Relaxed structures: WS2

Biaxial strain was applied to WS2 in the (0001) plane. Positive strain is tensile. The atoms and the rest of the lattice relaxed, so that the only stress is the imposed one.

WS2 (P63/mmc), relaxed in optB88-vdW (SIESTA):
{"group": "P6_3/mmc", "cell": {"a": 3.201, "c": 12.446}, "sites": [["S", "4f", "1/3", "2/3", 0.6228], ["W", "2c", "1/3", "2/3", 0.25]]}

WS2 (P63/mmc), -1.5% biaxial strain in the (0001) plane, relaxed in rVV10 (our DFT code):
{"group": "P6_3/mmc", "cell": {"a": 3.165, "c": 12.568}, "sites": [["S", "4f", "1/3", "2/3", 0.6225], ["W", "2c", "1/3", "2/3", 0.25]]}

WS2 (P63/mmc), -1.5% biaxial strain in the (0001) plane, relaxed in r2SCAN+rVV10 (our DFT code):
{"group": "P6_3/mmc", "cell": {"a": 3.122, "c": 12.571}, "sites": [["S", "4f", "1/3", "2/3", 0.6244], ["W", "2c", "1/3", "2/3", 0.25]]}

WS2 (P63/mmc), -1.5% biaxial strain in the (0001) plane, relaxed in optB88-vdW (SIESTA):
{"group": "P6_3/mmc", "cell": {"a": 3.153, "c": 12.54}, "sites": [["S", "4f", "1/3", "2/3", 0.6224], ["W", "2c", "1/3", "2/3", 0.25]]}

WS2 (P63/mmc), +1.5% biaxial strain in the (0001) plane, relaxed in rVV10 (our DFT code):
{"group": "P6_3/mmc", "cell": {"a": 3.262, "c": 12.399}, "sites": [["S", "4f", "1/3", "2/3", 0.6235], ["W", "2c", "1/3", "2/3", 0.25]]}

WS2 (P63/mmc), +1.5% biaxial strain in the (0001) plane, relaxed in r2SCAN+rVV10 (our DFT code):
{"group": "P6_3/mmc", "cell": {"a": 3.217, "c": 12.417}, "sites": [["S", "4f", "1/3", "2/3", 0.6254], ["W", "2c", "1/3", "2/3", 0.25]]}

WS2 (P63/mmc), +1.5% biaxial strain in the (0001) plane, relaxed in optB88-vdW (SIESTA):
{"group": "P6_3/mmc", "cell": {"a": 3.249, "c": 12.354}, "sites": [["S", "4f", "1/3", "2/3", 0.6232], ["W", "2c", "1/3", "2/3", 0.25]]}

WS2 (P63/mmc), +3% biaxial strain in the (0001) plane, relaxed in rVV10 (our DFT code):
{"group": "P6_3/mmc", "cell": {"a": 3.31, "c": 12.321}, "sites": [["S", "4f", "1/3", "2/3", 0.624], ["W", "2c", "1/3", "2/3", 0.25]]}

WS2 (P63/mmc), +3% biaxial strain in the (0001) plane, relaxed in LDA (Quantum ESPRESSO):
{"group": "P6_3/mmc", "cell": {"a": 3.218, "c": 11.999}, "sites": [["S", "4f", "1/3", "2/3", 0.6227], ["W", "2c", "1/3", "2/3", 0.25]]}

WS2 (P63/mmc), +3% biaxial strain in the (0001) plane, relaxed in r2SCAN+rVV10 (our DFT code):
{"group": "P6_3/mmc", "cell": {"a": 3.265, "c": 12.345}, "sites": [["S", "4f", "1/3", "2/3", 0.6259], ["W", "2c", "1/3", "2/3", 0.25]]}

WS2 (P63/mmc), +3% biaxial strain in the (0001) plane, relaxed in optB88-vdW (SIESTA):
{"group": "P6_3/mmc", "cell": {"a": 3.297, "c": 12.275}, "sites": [["S", "4f", "1/3", "2/3", 0.6236], ["W", "2c", "1/3", "2/3", 0.25]]}

WS2 (P63/mmc), +3% biaxial strain in the (0001) plane, other dimensions held, relaxed in rVV10 (our DFT code):
{"group": "P6_3/mmc", "cell": {"a": 3.31, "c": 12.481}, "sites": [["S", "4f", "1/3", "2/3", 0.6254], ["W", "2c", "1/3", "2/3", 0.25]]}

WS2 (P63/mmc), +3% biaxial strain in the (0001) plane, other dimensions held, relaxed in r2SCAN+rVV10 (our DFT code):
{"group": "P6_3/mmc", "cell": {"a": 3.265, "c": 12.493}, "sites": [["S", "4f", "1/3", "2/3", 0.6273], ["W", "2c", "1/3", "2/3", 0.25]]}

WS2 (P63/mmc), +3% biaxial strain in the (0001) plane, other dimensions held, relaxed in optB88-vdW (SIESTA):
{"group": "P6_3/mmc", "cell": {"a": 3.297, "c": 12.446}, "sites": [["S", "4f", "1/3", "2/3", 0.6252], ["W", "2c", "1/3", "2/3", 0.25]]}
